Relaxed structures: La2CuGa4Al3

In La2CuGa4Al3, one Al atom in 9 (5-fold site) was replaced by Fe, Ni or In. All runs used one cell of 30 atoms, in which the atoms and the lattice relaxed.

La2CuGa4Al3 (C222), relaxed in r2SCAN:
{"group": "C222", "cell": {"a": 6.128, "b": 6.136, "c": 10.588}, "sites": [["Al", "2b", 0, 0.5, 0], ["Al", "4k", 0.25, 0.25, 0.3652], ["Cu", "2a", 0, 0, 0], ["Ga", "2c", 0, 0.5, 0.5], ["Ga", "2d", 0, 0, 0.5], ["Ga", "4k", 0.25, 0.25, 0.1288], ["La", "4k", 0.25, 0.25, 0.7521]]}

La2CuGa4Al3 (C222), relaxed in PBEsol:
{"group": "C222", "cell": {"a": 6.062, "b": 6.067, "c": 10.55}, "sites": [["Al", "2b", 0, 0.5, 0], ["Al", "4k", 0.25, 0.25, 0.6366], ["Cu", "2a", 0, 0, 0], ["Ga", "2c", 0, 0.5, 0.5], ["Ga", "2d", 0, 0, 0.5], ["Ga", "4k", 0.25, 0.25, 0.8714], ["La", "4k", 0.25, 0.25, 0.248]]}

La2CuGa4Al3 (C222), relaxed in r2SCAN+SOC:
{"group": "C222", "cell": {"a": 6.126, "b": 6.137, "c": 10.584}, "sites": [["Al", "2b", 0, 0.5, 0], ["Al", "4k", 0.25, 0.25, 0.3652], ["Cu", "2a", 0, 0, 0], ["Ga", "2c", 0, 0.5, 0.5], ["Ga", "2d", 0, 0, 0.5], ["Ga", "4k", 0.25, 0.25, 0.1288], ["La", "4k", 0.25, 0.25, 0.7521]]}

La2CuGa4Al3 (C222), relaxed in HSE06:
{"group": "C222", "cell": {"a": 6.128, "b": 6.134, "c": 10.669}, "sites": [["Al", "2b", 0, 0.5, 0], ["Al", "4k", 0.25, 0.25, 0.6362], ["Cu", "2a", 0, 0, 0], ["Ga", "2c", 0, 0.5, 0.5], ["Ga", "2d", 0, 0, 0.5], ["Ga", "4k", 0.25, 0.25, 0.8703], ["La", "4k", 0.25, 0.25, 0.2484]]}

Fe substituting for Al (5-fold site) in La2CuGa4Al3 (C222), 1 in 9, spin-polarized, relaxed in r2SCAN:
30
Lattice="4.3074 4.3061 0 4.314 -8.6188 0 0 0 -10.625" pbc="T T T"
Al 2.156 -2.155 -10.624
Cu 4.31 -0.002 -10.618
Ga 6.467 -4.312 -9.326
Ga 2.168 -0.014 -9.231
Ga 6.451 0.01 -9.231
La 4.318 -2.156 -7.955
La 4.301 2.151 -7.955
La 4.313 -6.465 -7.949
Al 6.467 -4.312 -6.808
Al 2.174 -4.321 -6.715
Al 2.138 0.011 -6.715
Ga 6.406 -6.419 -5.283
Ga 4.36 -4.374 -5.279
Ga 8.573 -4.249 -5.279
Ga 2.156 -2.155 -5.29
Ga 6.528 -2.204 -5.283
Ga 4.31 -0.002 -5.294
Fe 4.313 -6.465 -3.998
Al 4.332 -2.176 -3.883
Al 4.287 2.172 -3.883
La 2.172 -4.326 -2.646
La 6.467 -4.312 -2.594
La 2.14 0.015 -2.646
Ga 4.313 -6.465 -1.565
Ga 4.335 -2.18 -1.342
Ga 4.284 2.175 -1.342
Cu 4.366 -8.537 0
Al 6.377 -6.513 -0.008
Cu 4.26 -4.392 0
Al 6.556 -2.11 -0.008

Fe substituting for Al (5-fold site) in La2CuGa4Al3 (C222), 1 in 9, spin-polarized, relaxed in PBEsol:
30
Lattice="4.2717 4.2713 0 4.2668 -8.5378 0 0 0 -10.5181" pbc="T T T"
Cu 4.27 0.002 -10.514
Ga 6.403 -4.267 -9.24
Ga 2.147 -0.008 -9.152
Ga 6.393 0.011 -9.152
La 4.276 -2.133 -7.879
La 4.264 2.136 -7.879
La 4.268 -6.403 -7.803
Al 2.153 -4.282 -6.664
Al 6.403 -4.267 -6.743
Al 2.116 0.014 -6.664
Ga 6.318 -6.359 -5.192
Ga 4.313 -4.354 -5.188
Ga 8.494 -4.18 -5.188
Ga 6.489 -2.176 -5.192
Ga 2.134 -2.134 -5.237
Ga 4.27 0.002 -5.245
Fe 4.268 -6.403 -3.981
Al 4.285 -2.147 -3.821
Al 4.255 2.15 -3.821
La 2.152 -4.287 -2.63
La 6.403 -4.267 -2.599
La 2.116 0.019 -2.63
Ga 4.268 -6.403 -1.645
Ga 4.318 -2.168 -1.303
Ga 4.222 2.171 -1.303
Cu 4.31 -8.423 -0.011
Al 6.252 -6.442 -0.018
Cu 4.225 -4.383 -0.011
Al 2.134 -2.134 -0.012
Al 6.555 -2.092 -0.018

Fe substituting for Al (5-fold site) in La2CuGa4Al3 (C222), 1 in 9, spin-polarized, relaxed in HSE06:
30
Lattice="4.298 4.296 0 4.3122 -8.6062 0 0 0 -10.7612" pbc="T T T"
Cu 4.351 -8.559 -10.75
Cu 4.269 -4.352 -10.75
Al 2.154 -2.153 -10.759
Cu 4.303 -0.005 -10.76
Ga 6.459 -4.308 -9.407
Ga 2.165 -0.016 -9.341
Ga 6.44 0.006 -9.341
La 4.31 -6.456 -8.065
La 4.313 -2.156 -8.057
La 4.293 2.147 -8.057
Al 6.459 -4.308 -6.894
Al 2.165 -4.308 -6.83
Al 2.143 0.002 -6.83
Ga 6.416 -6.43 -5.374
Ga 4.339 -4.355 -5.369
Ga 8.579 -4.261 -5.369
Ga 2.154 -2.153 -5.367
Ga 6.502 -2.186 -5.374
Ga 4.303 -0.005 -5.37
Fe 4.31 -6.456 -3.986
Al 4.329 -2.179 -3.919
Al 4.277 2.17 -3.919
La 2.167 -4.317 -2.681
La 2.14 0.011 -2.681
La 6.459 -4.308 -2.636
Ga 4.31 -6.456 -1.527
Ga 4.32 -2.174 -1.383
Ga 4.286 2.165 -1.383
Al 6.404 -6.494 0.001
Al 6.513 -2.122 0.001

Ni substituting for Al (5-fold site) in La2CuGa4Al3 (C222), 1 in 9, relaxed in r2SCAN:
30
Lattice="4.3088 4.3068 0 4.338 -8.6427 0 0 0 -10.522" pbc="T T T"
Ga 6.488 -4.331 -9.215
Ga 2.164 -0.007 -9.17
Ga 6.473 -0.013 -9.17
La 4.332 -2.169 -7.894
La 4.305 2.149 -7.894
La 4.333 -6.484 -7.828
Al 2.188 -4.335 -6.655
Al 6.488 -4.331 -6.686
Al 2.141 0.009 -6.655
Ga 4.319 -0.01 -5.252
Ga 4.313 -8.528 -5.181
Ga 6.383 -6.467 -5.186
Ga 4.353 -4.441 -5.181
Ga 2.164 -2.163 -5.246
Ga 6.592 -2.196 -5.186
Ni 4.333 -6.484 -3.97
Al 4.353 -2.199 -3.855
Al 4.284 2.179 -3.855
La 2.175 -4.33 -2.629
La 6.488 -4.331 -2.616
La 2.153 0.003 -2.629
Ga 4.333 -6.484 -1.61
Ga 4.365 -2.203 -1.308
Ga 4.272 2.184 -1.308
Cu 4.364 -8.525 -0.018
Al 6.358 -6.509 -0.022
Cu 4.302 -4.444 -0.018
Al 2.164 -2.163 -0.008
Al 6.617 -2.154 -0.022
Cu 4.319 -0.01 0.001

Ni substituting for Al (5-fold site) in La2CuGa4Al3 (C222), 1 in 9, relaxed in PBEsol:
30
Lattice="4.2659 4.2644 0 4.2869 -8.5498 0 0 0 -10.4753" pbc="T T T"
Cu 4.273 -0.007 -10.474
Ga 6.416 -4.282 -9.169
Ga 2.14 -0.002 -9.134
Ga 6.405 -0.012 -9.134
La 4.283 -2.141 -7.869
La 4.263 2.127 -7.869
La 4.283 -6.414 -7.783
Al 6.416 -4.282 -6.666
Al 2.161 -4.287 -6.645
Al 2.119 0.008 -6.645
Ga 4.267 -8.457 -5.156
Ga 6.331 -6.4 -5.161
Ga 4.3 -4.371 -5.156
Ga 6.501 -2.164 -5.161
Ga 2.14 -2.139 -5.222
Ga 4.273 -0.007 -5.227
Ni 4.283 -6.414 -3.966
Al 4.299 -2.165 -3.803
Al 4.247 2.151 -3.803
La 2.147 -4.28 -2.612
La 6.416 -4.282 -2.611
La 2.133 0.001 -2.612
Ga 4.283 -6.414 -1.635
Ga 4.33 -2.183 -1.284
Ga 4.216 2.169 -1.284
Cu 4.306 -8.424 -0.021
Al 6.259 -6.431 -0.025
Cu 4.261 -4.404 -0.021
Al 2.14 -2.139 -0.011
Al 6.574 -2.133 -0.025

Ni substituting for Al (5-fold site) in La2CuGa4Al3 (C222), 1 in 9, relaxed in HSE06:
30
Lattice="4.3042 4.2973 0 4.326 -8.6164 0 0 0 -10.6345" pbc="T T T"
Ga 6.474 -4.315 -9.298
Ga 2.161 -0.004 -9.256
Ga 6.462 -0.01 -9.256
La 4.321 -2.159 -7.969
La 4.302 2.144 -7.969
La 4.322 -6.464 -7.91
Al 6.474 -4.315 -6.769
Al 2.183 -4.323 -6.744
Al 2.136 0.011 -6.744
Ga 2.159 -2.156 -5.302
Ga 4.311 -0.007 -5.31
Ga 4.304 -8.503 -5.234
Ga 6.37 -6.448 -5.236
Ga 4.341 -4.425 -5.234
Ga 6.579 -2.183 -5.236
Ni 4.322 -6.464 -4.008
Al 4.345 -2.191 -3.879
Al 4.278 2.176 -3.879
La 2.164 -4.312 -2.66
La 6.474 -4.315 -2.65
La 2.154 0 -2.66
Ga 4.322 -6.464 -1.642
Ga 4.35 -2.192 -1.34
Ga 4.273 2.177 -1.34
Cu 4.349 -8.513 -0.016
Al 6.355 -6.485 -0.025
Cu 4.296 -4.416 -0.016
Al 2.159 -2.156 -0.005
Al 6.594 -2.146 -0.025
Cu 4.311 -0.007 0

In substituting for Al (5-fold site) in La2CuGa4Al3 (C222), 1 in 9, relaxed in r2SCAN:
30
Lattice="4.3599 4.3536 0 4.3571 -8.7044 0 0 0 -10.6361" pbc="T T T"
Cu 4.352 -4.328 -10.625
Al 2.179 -2.176 -10.633
Al 6.512 -2.164 -10.62
Al 2.206 2.166 -10.62
Cu 4.366 4.33 -10.625
Ga 6.538 -4.351 -9.273
Ga 2.176 -4.346 -9.265
Ga 2.182 -0.006 -9.265
La 4.358 -6.528 -7.979
La 4.355 -2.173 -8.032
La 4.363 2.175 -8.032
Al 6.538 -4.351 -6.778
Al 2.194 -0.013 -6.76
Al 6.523 0.015 -6.76
Ga 4.355 -4.235 -5.379
Ga 6.421 -2.172 -5.375
Ga 2.297 2.174 -5.375
Ga 4.363 4.237 -5.379
Ga 2.179 -2.176 -5.311
Ga 4.359 0.001 -5.313
In 4.358 -6.528 -3.915
Al 4.343 -2.161 -3.851
Al 4.375 2.163 -3.851
La 6.538 -4.351 -2.583
La 2.195 -0.014 -2.616
La 6.523 0.016 -2.616
Ga 4.353 -2.174 -1.357
Ga 4.365 2.176 -1.357
Ga 4.358 -6.528 -1.267
Cu 4.359 0.001 0

In substituting for Al (5-fold site) in La2CuGa4Al3 (C222), 1 in 9, relaxed in PBEsol:
30
Lattice="4.3081 4.3023 0 4.3195 -8.616 0 0 0 -10.5932" pbc="T T T"
Cu 4.313 -4.284 -10.581
Al 2.158 -2.155 -10.589
Al 6.44 -2.151 -10.578
Al 2.184 2.143 -10.578
Cu 4.311 4.276 -10.581
Ga 2.158 -4.302 -9.233
Ga 6.472 -4.312 -9.238
Ga 2.157 -0.007 -9.233
La 4.318 -6.463 -7.952
La 4.312 -2.156 -7.994
La 4.312 2.148 -7.994
Al 6.472 -4.312 -6.767
Al 2.172 -0.017 -6.753
Al 6.451 0.009 -6.753
Ga 4.311 -4.205 -5.357
Ga 6.364 -2.154 -5.353
Ga 2.26 2.146 -5.353
Ga 4.313 4.198 -5.357
Ga 2.158 -2.155 -5.288
Ga 4.312 -0.004 -5.289
In 4.318 -6.463 -3.877
Al 4.302 -2.147 -3.82
Al 4.322 2.14 -3.82
La 6.472 -4.312 -2.576
La 2.173 -0.017 -2.606
La 6.451 0.01 -2.606
Ga 4.307 -2.154 -1.35
Ga 4.317 2.147 -1.35
Ga 4.318 -6.463 -1.258
Cu 4.312 -0.004 0.001

In substituting for Al (5-fold site) in La2CuGa4Al3 (C222), 1 in 9, relaxed in r2SCAN+SOC:
30
Lattice="4.36 4.354 0 4.3564 -8.7044 0 0 0 -10.6339" pbc="T T T"
Cu 4.352 -4.33 -10.623
Al 2.179 -2.176 -10.63
Al 6.514 -2.164 -10.618
Al 2.204 2.167 -10.618
Cu 4.366 4.332 -10.623
Ga 6.537 -4.351 -9.271
Ga 2.175 -4.346 -9.263
Ga 2.182 -0.006 -9.263
La 4.357 -6.528 -7.978
La 4.355 -2.173 -8.033
La 4.363 2.175 -8.033
Al 6.537 -4.351 -6.776
Al 2.194 -0.013 -6.759
Al 6.523 0.015 -6.759
Ga 4.355 -4.235 -5.377
Ga 6.42 -2.172 -5.374
Ga 2.298 2.174 -5.374
Ga 4.363 4.237 -5.377
Ga 2.179 -2.176 -5.31
Ga 4.359 0.001 -5.311
In 4.357 -6.528 -3.916
Al 4.342 -2.161 -3.85
Al 4.376 2.163 -3.85
La 6.537 -4.351 -2.582
La 2.195 -0.014 -2.614
La 6.523 0.017 -2.614
Ga 4.353 -2.174 -1.356
Ga 4.365 2.176 -1.356
Ga 4.357 -6.528 -1.269
Cu 4.359 0.001 0

In substituting for Al (5-fold site) in La2CuGa4Al3 (C222), 1 in 9, relaxed in HSE06:
30
Lattice="4.3552 4.3492 0 4.3652 -8.7084 0 0 0 -10.7181" pbc="T T T"
Cu 4.359 -4.334 -10.706
Al 2.181 -2.178 -10.714
Al 6.516 -2.175 -10.702
Al 2.201 2.168 -10.702
Cu 4.358 4.327 -10.706
Ga 6.541 -4.358 -9.329
Ga 2.181 -4.349 -9.329
Ga 2.181 -0.007 -9.329
La 4.36 -2.179 -8.084
La 4.357 2.172 -8.084
La 4.364 -6.532 -8.032
Al 6.541 -4.358 -6.839
Al 2.195 -0.018 -6.829
Al 6.522 0.011 -6.829
Ga 4.356 -4.244 -5.418
Ga 2.181 -2.178 -5.351
Ga 6.427 -2.175 -5.415
Ga 4.358 -0.003 -5.354
Ga 2.29 2.168 -5.415
Ga 4.362 4.237 -5.418
In 4.364 -6.532 -3.934
Al 4.347 -2.168 -3.868
Al 4.37 2.161 -3.868
La 6.541 -4.358 -2.614
La 2.196 -0.019 -2.644
La 6.521 0.012 -2.644
Ga 4.356 -2.178 -1.378
Ga 4.361 2.172 -1.378
Ga 4.364 -6.532 -1.294
Cu 4.358 -0.003 0
